Computed properties of Ba3SrCa2Tc2O12 (P-4)

Ba3SrCa2Tc2O12 was derived from Ba2CaReO6 (I4/m) by replacing Re by Tc, then replacing 25% of the Ba by Sr in an ordered pattern.

How was it computed?
PBEsol: plane-wave DFT (our DFT code), gave the structure
HSE06: hybrid DFT (our DFT code), at the PBEsol geometry
HSE12s+SOC: hybrid DFT (our DFT code), at the PBEsol geometry

Computing times, on virtual CPUs of a shared AMD EPYC server
Method | k-points | One run
PBEsol (our DFT code) | 5×5×4 | 84 s on 1 CPU
r2SCAN (VASP) | 5×5×4 | not given
MS1 (VASP) | 5×5×4 | not given
HSE06 (our DFT code) | 5×5×4 | 2 min on 8 CPUs
HSE12s+SOC (our DFT code) | 5×5×4 | 17 min on 16 CPUs
PBEsol+DMFT (w2dynamics) | 6×6×4 | not given
One run is the wall time to compute the 20-atom cell from scratch, at fixed geometry with those k-points, plus any analysis of its bands, orbitals and charges, which differs between methods. DMFT's k-points and times are for primitive cells, which can have fewer atoms, and one run covers its bands and all the iterations of its loop.

HSE06 tends to make a metal's bands too wide and its moments too large, so a GGA is often nearer to measurement. HSE12s+SOC tends to make a metal's bands too wide and its moments too large, so a GGA is often nearer to measurement. HSE12s is a refit of the screened hybrid HSE06, with more exact exchange of half the range. The density of states is a broadened average over interpolated bands, and can be 20% or more from the value at the Fermi level itself. A review of the runs doubts the density of states, band gap and formation energy from HSE06 (our DFT code) and HSE12s+SOC (our DFT code), as the run may have ended in a false, metastable or unconverged electronic or spin state.

What does the calculation predict?
Property | Method and value
Formation energy (eV/atom) | PBEsol gives −2.507
Volume per atom (Å³) | PBEsol gives 14.05
Density of states within 0.4 eV of E_F (states/eV per atom) | PBEsol gives 0.52, HSE06 gives 0.42, HSE12s+SOC gives 0.26

It has no band gap in PBEsol, and the states at the Fermi level are mainly Tc d and O p. It has none in HSE06 or HSE12s+SOC either. Dynamical mean-field theory (PBEsol+DMFT in w2dynamics; U = 4.2 eV and J = 0.58 eV on Tc d; a static U of 8 eV on O p) describes the paramagnet at 600 K. Such results depend on U and J, and some true Mott insulators stay metals. The paramagnet is a metal whose quasiparticles are damped, so its mass enhancement is rough. It has a mass enhancement of 1.6 and unscreened d moments of up to 0.7 μB.

What is known of its stability?
At 0 K, the machine-learned potential SevenNet-0 finds it unstable, with imaginary vibration at the zone centre (down to 52i cm⁻¹). Its PBEsol energy of mixing from Ba2CaTcO6 and Sr2CaTcO6 in the I4/m structure is +6 meV/atom.

Where are the atoms?
The crystal is tetragonal (P-4). Its primitive cell in extended XYZ format, in Å:
20
Lattice="0 5.8093 0 5.8093 0 0 0 0 -8.3249" pbc="T T T"
O 0 0 -6.091
O 2.905 2.905 -1.892
O 0 0 -2.271
O 2.905 2.905 -6.397
O 1.339 1.812 -8.259
O 4.263 4.703 -4.159
O 1.546 1.107 -4.159
O 4.47 3.997 -8.259
O 4.011 1.359 -0.003
O 1.093 4.244 -4.229
O 4.717 1.565 -4.229
O 1.798 4.451 -0.003
Ca 0 0 -0.002
Ca 2.905 2.905 -4.161
Sr 0 2.905 -6.244
Ba 2.905 0 -2.081
Ba 2.905 0 -6.244
Ba 0 2.905 -2.081
Tc 0 0 -4.191
Tc 2.905 2.905 -8.297